Relaxed structures: WMoPt2

In WMoPt2, every W atom was replaced by Al, Nb or Ta. Each began in the structure of WMoPt2, and the atoms and the lattice relaxed within its symmetry.

AlMoPt2 (Pmm2), relaxed in PBEsol (VASP):
{"group": "Pmm2", "cell": {"a": 2.732, "b": 4.446, "c": 4.853}, "sites": [["Al", "1b", 0, 0.5, 0.1934], ["Mo", "1a", 0, 0, 0.8229], ["Pt", "1c", 0.5, 0, 0.3144], ["Pt", "1d", 0.5, 0.5, 0.6694]]}

NbMoPt2 (Pmm2), relaxed in PBEsol (VASP):
{"group": "Pmm2", "cell": {"a": 2.748, "b": 4.509, "c": 4.955}, "sites": [["Mo", "1a", 0, 0, 0.8264], ["Nb", "1b", 0, 0.5, 0.1666], ["Pt", "1c", 0.5, 0, 0.3356], ["Pt", "1d", 0.5, 0.5, 0.6715]]}

TaMoPt2 (Pmm2), relaxed in PBEsol (VASP):
{"group": "Pmm2", "cell": {"a": 2.754, "b": 4.513, "c": 4.951}, "sites": [["Mo", "1a", 0, 0, 0.8254], ["Pt", "1c", 0.5, 0, 0.3354], ["Pt", "1d", 0.5, 0.5, 0.6726], ["Ta", "1b", 0, 0.5, 0.1666]]}

TaMoPt2 (Pmm2), held on the lattice of WMoPt2, relaxed in r2SCAN (our DFT code):
{"group": "Pmm2", "cell": {"a": 2.734, "b": 4.48, "c": 4.96}, "sites": [["Mo", "1a", 0, 0, 0.8264], ["Pt", "1c", 0.5, 0, 0.3357], ["Pt", "1d", 0.5, 0.5, 0.6723], ["Ta", "1b", 0, 0.5, 0.1656]]}

TaMoPt2 (Pmm2), held on the lattice of WMoPt2, relaxed in PBEsol (VASP):
{"group": "Pmm2", "cell": {"a": 2.725, "b": 4.462, "c": 4.924}, "sites": [["Mo", "1a", 0, 0, 0.8262], ["Pt", "1c", 0.5, 0, 0.3359], ["Pt", "1d", 0.5, 0.5, 0.6718], ["Ta", "1b", 0, 0.5, 0.1661]]}
